Relaxed structures: TiCo7

In TiCo7, every Ti atom was replaced by Mn, Zr or Hf. Each began in the structure of TiCo7, and the atoms and the lattice relaxed within its symmetry.

MnCo7 (P-6m2), spin-polarized, relaxed in r2SCAN (doubtful):
{"group": "P-6m2", "cell": {"a": 4.969, "c": 4.148}, "sites": [["Co", "1d", "1/3", "2/3", 0.5], ["Co", "3j", 0.0002, 0.5001, 0], ["Co", "3k", 0.3363, 0.1682, 0.5], ["Mn", "1a", 0, 0, 0]]}

ZrCo7 (P-6m2), spin-polarized, relaxed in r2SCAN:
{"group": "P-6m2", "cell": {"a": 5.147, "c": 4.137}, "sites": [["Co", "1d", "1/3", "2/3", 0.5], ["Co", "3j", 0.0011, 0.5005, 0], ["Co", "3k", 0.3629, 0.1815, 0.5], ["Zr", "1a", 0, 0, 0]]}

HfCo7 (P-6m2), spin-polarized, relaxed in r2SCAN:
{"group": "P-6m2", "cell": {"a": 5.129, "c": 4.131}, "sites": [["Co", "1d", "1/3", "2/3", 0.5], ["Co", "3j", 0.001, 0.5005, 0], ["Co", "3k", 0.3602, 0.1801, 0.5], ["Hf", "1a", 0, 0, 0]]}

HfCo7 (P-6m2), spin-polarized, relaxed in HSE06 (doubtful):
{"group": "P-6m2", "cell": {"a": 5.15, "c": 4.481}, "sites": [["Co", "1d", "1/3", "2/3", 0.5], ["Co", "3j", 0.5016, 0.0032, 0], ["Co", "3k", 0.3493, 0.1746, 0.5], ["Hf", "1a", 0, 0, 0]]}

ZrCo7 (P-6m2), held on the lattice of TiCo7, spin-polarized, relaxed in PBEsol:
{"group": "P-6m2", "cell": {"a": 4.976, "c": 4.016}, "sites": [["Co", "1d", "1/3", "2/3", 0.5], ["Co", "3j", 0.0035, 0.5018, 0], ["Co", "3k", 0.3565, 0.1783, 0.5], ["Zr", "1a", 0, 0, 0]]}

ZrCo7 (P-6m2), held on the lattice of TiCo7, spin-polarized, relaxed in r2SCAN:
{"group": "P-6m2", "cell": {"a": 5.015, "c": 4.088}, "sites": [["Co", "1d", "1/3", "2/3", 0.5], ["Co", "3j", 0.001, 0.5005, 0], ["Co", "3k", 0.3577, 0.1788, 0.5], ["Zr", "1a", 0, 0, 0]]}
